RbScTl2Cl6 (R3)

The starting structure is a calculated one from the Alexandria database (agm004939680).

We optimised the atoms and lattice with plane-wave PBEsol in VASP, keeping the symmetry. For comparison we relaxed it with the machine-learned potential MACE-MPA-0.

Computing times, on virtual CPUs of a shared Intel Xeon server
Method | k-points | One run
PBEsol (VASP) | 5×5×5 | 2.5 min on 2 CPUs
r2SCAN (VASP) | 5×5×5 | 11 min on 2 CPUs
HLE17 (VASP) | 5×5×5 | 12 min on 2 CPUs
HSE06 (VASP) | 3×3×3 | 3.1 min on 16 CPUs
DD-r2SCANH (VASP) | 3×3×3 | 4.2 min on 16 CPUs
MACE-MPA-0 | n/a | under 1 s on 1 CPU
One run is the wall time to compute the 10-atom cell from scratch, at fixed geometry with those k-points, plus any analysis of its bands, orbitals and charges, which differs between methods. One run of DD-r2SCANH (VASP) leaves out the run for its permittivity.

Property | Method and value
Formation energy (eV/atom) | PBEsol gives −1.674, MACE-MPA-0 gives −1.795
Mean static permittivity | PBEsol gives 9.4
Bulk modulus (GPa) | PBEsol gives 17, MACE-MPA-0 gives 13
Mean electronic permittivity | PBEsol gives 3.33
Shear modulus (GPa) | PBEsol gives 4, MACE-MPA-0 gives 4

At 0 K, PBEsol finds no imaginary vibration at the zone centre.

The crystal is trigonal (R3). Its primitive cell in POSCAR format:
RbScTl2Cl6
1.0
0 4.3912 -6.3566
3.8029 -2.1956 -6.3566
-3.8029 -2.1956 -6.3566
Cl Sc Rb Tl
6 1 1 2
Direct
0.6082 0.3219 0.8388
0.8388 0.6082 0.3219
0.3219 0.8388 0.6082
0.1901 0.3936 0.7312
0.7312 0.1901 0.3936
0.3936 0.7312 0.1901
0.5087 0.5087 0.5087
0.9999 0.9999 0.9999
0.2081 0.2081 0.2081
0.7183 0.7183 0.7183

Rb has 6 Cl at 3.14 to 3.27 Å; Sc has 6 Cl at 2.47 to 2.50 Å; Tl has 6 Cl at 3.10 to 3.24 Å.